Relaxed structures: MoP

In strained MoP, one Mo atom in 18 was replaced by Nb or W. All runs used one cell of 36 atoms, in which the atoms and the lattice normal to the strained plane relaxed.

MoP (P3m1), under +1.2% of biaxial strain in the (0001) plane, relaxed in PBEsol (VASP):
{"group": "P3m1", "cell": {"a": 3.248, "c": 3.15}, "sites": [["Mo", "1a", 0, 0, 0.9999], ["P", "1c", "2/3", "1/3", 0.5001]]}

Nb substituting for Mo in MoP (P3m1), under +1.2% of biaxial strain in the (0001) plane, 1 in 18, relaxed in PBEsol (VASP):
{"group": "R3m", "cell": {"a": 9.743, "c": 18.963}, "sites": [["Mo", "3a", 0, 0, 0.1673], ["Mo", "3a", 0, 0, 0.3334], ["Mo", "3a", 0, 0, 0.4999], ["Mo", "3a", 0, 0, 0.6666], ["Mo", "3a", 0, 0, 0.8327], ["Mo", "18c", 0.0003, 0.3335, 0.3333], ["Mo", "18c", 0.001, 0.3341, 0.1666], ["Nb", "3a", 0, 0, 0.9999], ["P", "9b", 0.2211, 0.4423, 0.5825], ["P", "9b", 0.2212, 0.4425, 0.7509], ["P", "9b", 0.2218, 0.1109, 0.5835], ["P", "9b", 0.222, 0.4439, 0.9167], ["P", "9b", 0.2221, 0.4442, 0.4168], ["P", "9b", 0.2222, 0.1111, 0.4164]]}

W substituting for Mo in MoP (P3m1), under +1.2% of biaxial strain in the (0001) plane, 1 in 18, relaxed in PBEsol (VASP):
{"group": "R3m", "cell": {"a": 9.743, "c": 18.907}, "sites": [["Mo", "3a", 0, 0, 0.1668], ["Mo", "3a", 0, 0, 0.3334], ["Mo", "3a", 0, 0, 0.5001], ["Mo", "3a", 0, 0, 0.6666], ["Mo", "3a", 0, 0, 0.833], ["Mo", "18c", 0.0001, 0.3337, 0.6667], ["Mo", "18c", 0.0001, 0.3333, 0.1667], ["P", "9b", 0.222, 0.111, 0.4168], ["P", "9b", 0.222, 0.111, 0.2499], ["P", "9b", 0.2221, 0.4441, 0.75], ["P", "9b", 0.2221, 0.4441, 0.5833], ["P", "9b", 0.2221, 0.4443, 0.4166], ["P", "9b", 0.2222, 0.4443, 0.2501], ["W", "3a", 0, 0, 0]]}
